Relaxed structures: KMgCuSe2

Hydrostatic pressure was applied to KMgCuSe2. The atoms and the lattice relaxed at each pressure.

KMgCuSe2 (P2/c), relaxed in r2SCAN (our DFT code):
{"group": "P2/c", "cell": {"a": 7.437, "b": 5.602, "c": 6.637, "beta": 107.37}, "sites": [["Cu", "2b", 0.5, 0.5, 0], ["K", "2e", 0, 0.2763, 0.25], ["Mg", "2f", 0.5, 0.0023, 0.75], ["Se", "4g", 0.2739, 0.2178, 0.925]]}

KMgCuSe2 (P2/c), relaxed in PBEsol (our DFT code):
{"group": "P2/c", "cell": {"a": 7.403, "b": 5.504, "c": 6.577, "beta": 107.83}, "sites": [["Cu", "2b", 0.5, 0.5, 0], ["K", "2e", 0, 0.2753, 0.25], ["Mg", "2f", 0.5, 0.0015, 0.75], ["Se", "4g", 0.2688, 0.2198, 0.9205]]}

KMgCuSe2 (P2/c), relaxed in LDA (GPAW):
{"group": "P2/c", "cell": {"a": 7.268, "b": 5.428, "c": 6.412, "beta": 108.39}, "sites": [["Cu", "2b", 0.5, 0.5, 0], ["K", "2e", 0, 0.2744, 0.25], ["Mg", "2f", 0.5, 0.0011, 0.75], ["Se", "4g", 0.2635, 0.2209, 0.9152]]}

KMgCuSe2 (P2/c), relaxed in r2SCAN+SOC (our DFT code):
{"group": "P2/c", "cell": {"a": 7.437, "b": 5.6, "c": 6.639, "beta": 107.35}, "sites": [["Cu", "2b", 0.5, 0.5, 0], ["K", "2e", 0, 0.2763, 0.25], ["Mg", "2f", 0.5, 0.0023, 0.75], ["Se", "4g", 0.2739, 0.2178, 0.9251]]}

KMgCuSe2 (P2/c), at 2 GPa, relaxed in r2SCAN (our DFT code):
{"group": "P2/c", "cell": {"a": 7.585, "b": 5.64, "c": 6.169, "beta": 113.95}, "sites": [["Cu", "2b", 0.5, 0.5, 0], ["K", "2e", 0, 0.2688, 0.25], ["Mg", "2f", 0.5, 0.0001, 0.75], ["Se", "4g", 0.2652, 0.2251, 0.8829]]}

KMgCuSe2 (P2/c), at 2 GPa, relaxed in PBEsol (our DFT code):
{"group": "P2/c", "cell": {"a": 7.523, "b": 5.548, "c": 6.111, "beta": 113.95}, "sites": [["Cu", "2b", 0.5, 0.5, 0], ["K", "2e", 0, 0.2678, 0.25], ["Mg", "2f", 0.5, 0.0001, 0.75], ["Se", "4g", 0.2596, 0.2273, 0.88]]}

KMgCuSe2 (P2/c), at 2 GPa, relaxed in LDA (GPAW):
{"group": "P2/c", "cell": {"a": 7.401, "b": 5.475, "c": 5.988, "beta": 113.84}, "sites": [["Cu", "2b", 0.5, 0.5, 0], ["K", "2e", 0, 0.2677, 0.25], ["Mg", "2f", 0.5, 0.0001, 0.25], ["Se", "4g", 0.2561, 0.2278, 0.8781]]}

KMgCuSe2 (P2/c), at 2 GPa, relaxed in r2SCAN+SOC (our DFT code):
{"group": "P2/c", "cell": {"a": 7.586, "b": 5.64, "c": 6.169, "beta": 113.95}, "sites": [["Cu", "2b", 0.5, 0.5, 0], ["K", "2e", 0, 0.2689, 0.25], ["Mg", "2f", 0.5, 0.0001, 0.75], ["Se", "4g", 0.2652, 0.2251, 0.8828]]}

KMgCuSe2 (P2/c), at 4 GPa, relaxed in r2SCAN (our DFT code):
{"group": "P2/c", "cell": {"a": 7.464, "b": 5.561, "c": 6.016, "beta": 113.73}, "sites": [["Cu", "2b", 0.5, 0.5, 0], ["K", "2e", 0, 0.269, 0.25], ["Mg", "2f", 0.5, 0.0001, 0.25], ["Se", "4g", 0.2597, 0.2262, 0.8799]]}

KMgCuSe2 (P2/c), at 4 GPa, relaxed in PBEsol (our DFT code):
{"group": "P2/c", "cell": {"a": 7.402, "b": 5.475, "c": 5.954, "beta": 113.7}, "sites": [["Cu", "2b", 0.5, 0.5, 0], ["K", "2e", 0, 0.2676, 0.25], ["Mg", "2f", 0.5, 0.0001, 0.25], ["Se", "4g", 0.2541, 0.2286, 0.877]]}

KMgCuSe2 (P2/c), at 4 GPa, relaxed in LDA (GPAW):
{"group": "P2/c", "cell": {"a": 7.304, "b": 5.405, "c": 5.853, "beta": 113.61}, "sites": [["Cu", "2b", 0.5, 0.5, 0], ["K", "2e", 0, 0.2675, 0.25], ["Mg", "2f", 0.5, 0.0002, 0.25], ["Se", "4g", 0.2515, 0.2288, 0.8757]]}

KMgCuSe2 (P2/c), at 4 GPa, relaxed in r2SCAN+SOC (our DFT code):
{"group": "P2/c", "cell": {"a": 7.465, "b": 5.561, "c": 6.017, "beta": 113.74}, "sites": [["Cu", "2b", 0.5, 0.5, 0], ["K", "2e", 0, 0.2691, 0.25], ["Mg", "2f", 0.5, 0.0001, 0.25], ["Se", "4g", 0.2597, 0.2263, 0.8799]]}

KMgCuSe2 (P2/c), at 6 GPa, relaxed in r2SCAN (our DFT code):
{"group": "P2/c", "cell": {"a": 7.37, "b": 5.491, "c": 5.898, "beta": 113.48}, "sites": [["Cu", "2b", 0.5, 0.5, 0], ["K", "2e", 0, 0.2692, 0.25], ["Mg", "2f", 0.5, 0.0009, 0.25], ["Se", "4g", 0.2556, 0.227, 0.8777]]}

KMgCuSe2 (P2/c), at 6 GPa, relaxed in PBEsol (our DFT code):
{"group": "P2/c", "cell": {"a": 7.312, "b": 5.407, "c": 5.839, "beta": 113.43}, "sites": [["Cu", "2b", 0.5, 0.5, 0], ["K", "2e", 0, 0.2678, 0.25], ["Mg", "2f", 0.5, 0.001, 0.25], ["Se", "4g", 0.2501, 0.2292, 0.8748]]}

KMgCuSe2 (P2/c), at 6 GPa, relaxed in LDA (GPAW):
{"group": "P2/c", "cell": {"a": 7.228, "b": 5.345, "c": 5.747, "beta": 113.37}, "sites": [["Cu", "2b", 0.5, 0.5, 0], ["K", "2e", 0, 0.2677, 0.25], ["Mg", "2f", 0.5, 0.0009, 0.25], ["Se", "4g", 0.2481, 0.2294, 0.8736]]}

KMgCuSe2 (P2/c), at 6 GPa, relaxed in r2SCAN+SOC (our DFT code):
{"group": "P2/c", "cell": {"a": 7.372, "b": 5.491, "c": 5.899, "beta": 113.51}, "sites": [["Cu", "2b", 0.5, 0.5, 0], ["K", "2e", 0, 0.2693, 0.25], ["Mg", "2f", 0.5, 0.0006, 0.25], ["Se", "4g", 0.2556, 0.227, 0.8777]]}
